Relaxed structures: Li2HfO3

The amount of Nb in Li2HfO3 was varied, by putting it in place of one Hf atom in cells of 36 and 24 atoms. In each cell the atoms and the lattice relaxed.

Nb substituting for Hf in Li2HfO3 (C2/m), 16.7% Nb, spin-polarized, relaxed in LDA (VASP):
36
Lattice="4.1215 0.0437 6.2905 -6.1821 4.6526 -0.021 -6.182 -4.6526 0.0208" pbc="T T T"
O -10.303 0 0.004
Hf -8.247 0 0.001
O -6.182 0 0
Nb 0 0 0
Li -2.064 1.449 1.543
Li -4.12 3.222 1.546
O -6.182 3.357 1.528
O -6.182 -3.336 1.551
Li -4.12 -3.201 1.57
Li -6.18 -1.434 1.574
Li -2.063 -1.428 1.561
O -8.234 -1.32 1.594
O -4.13 -1.32 1.579
O -8.235 1.342 1.575
O -4.129 1.342 1.561
Li -6.18 1.456 1.556
Hf -8.242 0.022 3.145
Hf -4.121 0.022 3.145
O -2.062 0.021 3.13
Hf -0.001 0.022 3.145
O 2.061 0.022 3.145
O -6.181 0.022 3.16
Li -4.122 -3.179 4.744
Li -6.179 -1.406 4.747
Li -2.063 -1.412 4.734
O -4.113 -1.298 4.73
O -0.008 -1.299 4.715
O -4.113 1.364 4.711
O -0.008 1.364 4.696
Li -6.179 1.471 4.729
Li -2.062 1.478 4.716
Li -4.122 3.244 4.721
O -2.061 3.38 4.739
O -2.061 -3.314 4.762
Hf 0.004 0.044 6.289
O 2.06 0.044 6.287

Nb substituting for Hf in Li2HfO3 (C2/m), 25% Nb, spin-polarized, relaxed in LDA (VASP):
24
Lattice="2.0571 4.6299 -3.1602 2.0571 -4.677 -3.1234 -4.1134 -0.0471 -6.2831" pbc="T T T"
Hf 0 -0.071 -9.426
O -2.064 -3.399 -7.876
Li 0.002 -3.27 -7.861
O -0.005 -1.39 -7.853
O -0.005 1.272 -7.873
Li -2.055 1.385 -7.856
Li 0.002 3.152 -7.879
O -2.063 3.281 -7.893
Li -2.055 -1.502 -7.837
O -2.063 -0.047 -6.28
Hf 0 -0.047 -6.283
O 2.064 -0.047 -6.287
O 2.064 -3.375 -4.674
Li -0.001 -3.247 -4.688
Li 2.056 -1.479 -4.711
O 0.006 -1.367 -4.694
O 0.006 1.296 -4.714
Li 2.056 1.408 -4.73
Li -0.001 3.176 -4.706
O 2.064 3.305 -4.69
O -2.057 -0.024 -3.142
Hf 0.001 -0.023 -3.141
O 2.057 -0.024 -3.142
Nb 0 0 0
